Y2CuZnSb2O2 (P-4m2)

Y2CuZnSb2O2 was modelled from Y2CuZnAs2O2 (P-4m2) by replacing As by Sb.

Method
The geometry is from r2SCAN (our DFT code, 500 eV cutoff) under symmetry constraints. Values from the hybrid HSE06 (our DFT code), PBEsol (our DFT code) and PBEsol+U (VASP; U = 4 eV on Cu d, U = 7.5 eV on Zn d) follow a separate relaxation.

Computing times, on virtual CPUs of a shared AMD EPYC server
Method | k-points | One run
r2SCAN (our DFT code) | 10×10×4 | 1.7 min on 1 CPU
PBEsol (our DFT code) | 10×10×4 | 45 s on 1 CPU
PBEsol+U (VASP) | 10×10×4 | not given
r2SCAN+rVV10 (our DFT code) | 10×10×4 | 70 s on 1 CPU
HSE06 (our DFT code) | 8×8×3 | 71 s on 4 CPUs
One run is the wall time to compute the 8-atom cell from scratch, at fixed geometry with those k-points, plus any analysis of its bands, orbitals and charges, which differs between methods.

HSE06 tends to make a metal's bands too wide and its moments too large, so a GGA is often nearer to measurement. The density of states is a broadened average over interpolated bands, and can be 20% or more from the value at the Fermi level itself.

Structure
Tetragonal, P-4m2 (No. 115), with a = 3.956 Å, c = 9.732 Å
O 1c (1/2, 1/2, 1/2), 1d (0, 0, 1/2)
Cu 1a (0, 0, 0)
Zn 1b (1/2, 1/2, 0)
Sb 2g (1/2, 0, 0.183)
Y 2g (0, 1/2, 0.390)

Stability
At 0 K, r2SCAN finds no imaginary vibration at the zone centre, though the machine-learned potential MACE-MPA-0 finds a vibration that is very soft or unstable.

Properties
Property | r2SCAN | HSE06 | PBEsol | PBEsol+U
Formation energy (eV/atom) | −1.867 | −1.816 | −1.726 | n/a
Volume per atom (Å³) | 19.04 | 19.13 | 18.49 | 18.44
Bulk modulus (GPa) | n/a | 75 | 79 | n/a
Density of states at E_F (states/eV per atom) | 0.15 | 0.13 | 0.15 | 0.15
Highest phonon at Γ (cm⁻¹) | 502 | 504 | 502 | n/a

It has no band gap in r2SCAN, and the states at the Fermi level are mainly Sb p. It has none in HSE06 either.